Relaxed structures: CdBrI

Sheets with different numbers of (0001) layers were taken from layered CdBrI, stacked as in the bulk. Each sheet stands free in vacuum, and its atoms and in-plane lattice relaxed.

CdBrI (P3m1), relaxed in PBE+D3(BJ) (VASP):
{"group": "P3m1", "cell": {"a": 4.137, "c": 6.509}, "sites": [["Br", "1b", "1/3", "2/3", 0.2476], ["Cd", "1a", 0, 0, 0.0114], ["I", "1c", "2/3", "1/3", 0.741]]}

A sheet of CdBrI (P3m1), 1 layer, relaxed in PBE+D3(BJ) (VASP):
3
Lattice="4.1312 0 0 -2.0656 3.5777 0 0 0 16.2934" pbc="T T F"
I 0 2.385 6.482
Cd 0 0 8.267
Br 2.066 1.193 9.803

A sheet of CdBrI (P3m1), 2 layers, relaxed in PBE+D3(BJ) (VASP):
6
Lattice="4.1306 0 0 -2.0653 3.5772 0 0 0 22.8128" pbc="T T F"
I 0 2.385 6.454
Cd 0 0 8.239
Br 2.065 1.192 9.767
I 0 2.385 13.035
Cd 0 0 14.816
Br 2.065 1.192 16.351

A sheet of CdBrI (P3m1), 4 layers, relaxed in PBE+D3(BJ) (VASP):
12
Lattice="4.1304 0 0 -2.0652 3.5771 0 0 0 35.8516" pbc="T T F"
I 0 2.385 6.38
Cd 0 0 8.165
Br 2.065 1.192 9.694
I 0 2.385 12.973
Cd 0 0 14.753
Br 2.065 1.192 16.282
I 0 2.385 19.563
Cd 0 0 21.344
Br 2.065 1.192 22.872
I 0 2.385 26.145
Cd 0 0 27.926
Br 2.065 1.192 29.462
